Relaxed structures: FePd

In FePd, one Pd atom in 16 was replaced by Ni, Zn or Au. All runs used one cell of 32 atoms, in which the atoms and the lattice relaxed.

Ni substituting for Pd in FePd (R-3m), 1 in 16, spin-polarized, relaxed in PBE (VASP):
{"group": "R-3m", "cell": {"a": 10.812, "c": 13.024}, "sites": [["Fe", "3b", 0, 0, 0.5], ["Fe", "9d", 0, 0.5, 0.5], ["Fe", "18g", 0, 0.2518, 0.5], ["Fe", "18h", 0.0808, 0.1617, 0.1651], ["Ni", "3a", 0, 0, 0], ["Pd", "9e", 0, 0.5, 0], ["Pd", "18f", 0, 0.2463, 0], ["Pd", "18h", 0.0837, 0.1675, 0.6661]]}

Zn substituting for Pd in FePd (R-3m), 1 in 16, spin-polarized, relaxed in PBE (VASP):
{"group": "R-3m", "cell": {"a": 10.814, "c": 13.096}, "sites": [["Fe", "3b", 0, 0, 0.5], ["Fe", "9d", 0, 0.5, 0.5], ["Fe", "18g", 0, 0.2513, 0.5], ["Fe", "18h", 0.0826, 0.1652, 0.1675], ["Pd", "9e", 0, 0.5, 0], ["Pd", "18f", 0, 0.247, 0], ["Pd", "18h", 0.0837, 0.1673, 0.666], ["Zn", "3a", 0, 0, 0]]}

Au substituting for Pd in FePd (R-3m), 1 in 16, spin-polarized, relaxed in PBE (VASP):
{"group": "R-3m", "cell": {"a": 10.876, "c": 13.085}, "sites": [["Au", "3a", 0, 0, 0], ["Fe", "3b", 0, 0, 0.5], ["Fe", "9d", 0, 0.5, 0.5], ["Fe", "18g", 0, 0.2494, 0.5], ["Fe", "18h", 0.0845, 0.169, 0.1678], ["Pd", "9e", 0, 0.5, 0], ["Pd", "18f", 0, 0.2514, 0], ["Pd", "18h", 0.0832, 0.1663, 0.6667]]}
